Orthorhombic CsHoCoSe3 from first principles

The starting structure is Materials Project mp-13259.

VASP relaxed the atoms and the lattice in PBE, with PBE PAW potentials (Co, Se, Cs_sv, Ho_3), a 520 eV cutoff, Gaussian smearing of 0.05 eV and 3×3×2 k-points along the computed cell's own vectors. The spins are collinear and spin–orbit coupling is left out, so no moment has an orbital part. An atom's moment is the part within a sphere round it, so the atoms' moments needn't add up to the cell's. In a test, such moments on V to Ni lay typically 0.2 to 0.4 μB from measured ordered moments. In a test, a search of spin orders like the one below ended with antiparallel spins for three in four known antiferromagnets, and with parallel ones for seven in eight ferromagnets.

Computing times, on virtual CPUs of a shared Intel Xeon server
Method | k-points | Work | Runs | Total CPU time
PBE (VASP) | 3×3×2 | 1 cell of 24 atoms, relaxed | 10 | 9.5 h
A total includes any relaxation, mostly from another method's geometry, and further runs for band edges, spin states, other properties or references, whose cells and meshes can differ.

The 4f electrons of Ho are frozen in the core, as in Ho³⁺, so no computed moment includes theirs. By Hund's rules the free ion has 10 μB, from spin and orbit together, and a crystal's field can lower that. The PBE formation energy is against the pure elements, each relaxed by the same method. It includes the fitted corrections of Wang et al. (2021) that the Materials Project uses: −0.472 eV for each Se. In a test on known compounds, such values lay typically 0.05 eV per atom from measured enthalpies, and over 0.18 in one case of ten. It doesn't show whether the crystal is stable against other compounds.

The crystal is orthorhombic (Cmcm). Its 24-atom cell in JSON:
{"lattice_angstrom": [[-8.2111, 0.0, 0.0], [-2.0528, 8.1448, 0.0], [0.0, 0.0, -10.8479]], "species": ["Co", "Co", "Co", "Co", "Se", "Se", "Se", "Se", "Se", "Se", "Se", "Se", "Se", "Se", "Se", "Se", "Cs", "Cs", "Cs", "Cs", "Ho", "Ho", "Ho", "Ho"], "fractional": [[0.2352, 0.0593, 0.25], [0.2648, 0.9407, 0.75], [0.7352, 0.0593, 0.25], [0.7648, 0.9407, 0.75], [0.4726, 0.1096, 0.75], [0.0274, 0.8904, 0.25], [0.3067, 0.7732, 0.567], [0.1933, 0.2268, 0.433], [0.1933, 0.2268, 0.067], [0.3067, 0.7732, 0.933], [0.9726, 0.1096, 0.75], [0.5274, 0.8904, 0.25], [0.8067, 0.7732, 0.567], [0.6933, 0.2268, 0.433], [0.6933, 0.2268, 0.067], [0.8067, 0.7732, 0.933], [0.1285, 0.486, 0.75], [0.3715, 0.514, 0.25], [0.6285, 0.486, 0.75], [0.8715, 0.514, 0.25], [0.0, 0.0, 0.0], [0.0, 0.0, 0.5], [0.5, 0.0, 0.0], [0.5, 0.0, 0.5]]}

Spin moments in μB, without the 4f electrons of Ho, in the same order of atoms:
PBE: 2.08 −2.08 −2.08 2.08 0.00 0.00 −0.09 0.09 0.09 −0.09 0.00 0.00 0.09 −0.09 −0.09 0.09 0.00 0.00 0.00 0.00 0.00 0.00 0.00 0.00

Net spin moment of the 24-atom cell, without the 4f electrons of Ho: PBE gives 0.00 μB
Formation energy: PBE gives −1.425 eV/atom
Volume: PBE gives 30.23 Å³ per atom

In PBE the state given has antiparallel spins that cancel, and a gap at the computed k-points. Its spins started with sizes of 4 μB on Co. The cell was doubled to hold this order. The crystal was first relaxed from a start with parallel spins, and two other patterns of signs were then tried at that geometry. The lower lay 32 meV per atom of Co below the first state, so it was relaxed in its turn and is the one given. The first had parallel spins, with a net moment of 11.97 μB for this cell. An order that wasn't tried may lie lower. The relaxation kept the symmetry of the atoms and their starting spins. Any distortions of under 0.02 Å were then averaged out.